Relaxed structures: Nb6BiSb

One point defect at a time was put into Nb6BiSb: Bi vacancy; Nb-on-Sb antisite. The perfect cell has 32 atoms. Its lattice was held, and the atoms relaxed.

A neutral Bi vacancy in Nb6BiSb (Pm-3), 32-atom cell, relaxed in r2SCAN:
{"group": "Im-3", "cell": {"a": 10.636}, "sites": [["Bi", "6b", 0, 0, 0.5], ["Nb", "24g", 0, 0.1262, 0.2444], ["Nb", "24g", 0, 0.3716, 0.2508], ["Sb", "8c", 0.25, 0.25, 0.25]]}

A neutral Bi vacancy in Nb6BiSb (Pm-3), 32-atom cell, relaxed in PBE:
{"group": "Im-3", "cell": {"a": 10.668}, "sites": [["Bi", "6b", 0, 0, 0.5], ["Nb", "24g", 0, 0.126, 0.2432], ["Nb", "24g", 0, 0.3717, 0.2509], ["Sb", "8c", 0.25, 0.25, 0.25]]}

A neutral Nb-on-Sb antisite in Nb6BiSb (Pm-3), 32-atom cell, relaxed in r2SCAN:
{"group": "Im-3", "cell": {"a": 10.636}, "sites": [["Bi", "8c", 0.25, 0.25, 0.25], ["Nb", "2a", 0, 0, 0], ["Nb", "24g", 0, 0.248, 0.3767], ["Nb", "24g", 0, 0.249, 0.1218], ["Sb", "6b", 0, 0, 0.5]]}

A neutral Nb-on-Sb antisite in Nb6BiSb (Pm-3), 32-atom cell, relaxed in PBE:
{"group": "Im-3", "cell": {"a": 10.668}, "sites": [["Bi", "8c", 0.25, 0.25, 0.25], ["Nb", "2a", 0, 0, 0], ["Nb", "24g", 0, 0.248, 0.3766], ["Nb", "24g", 0, 0.2486, 0.122], ["Sb", "6b", 0, 0, 0.5]]}
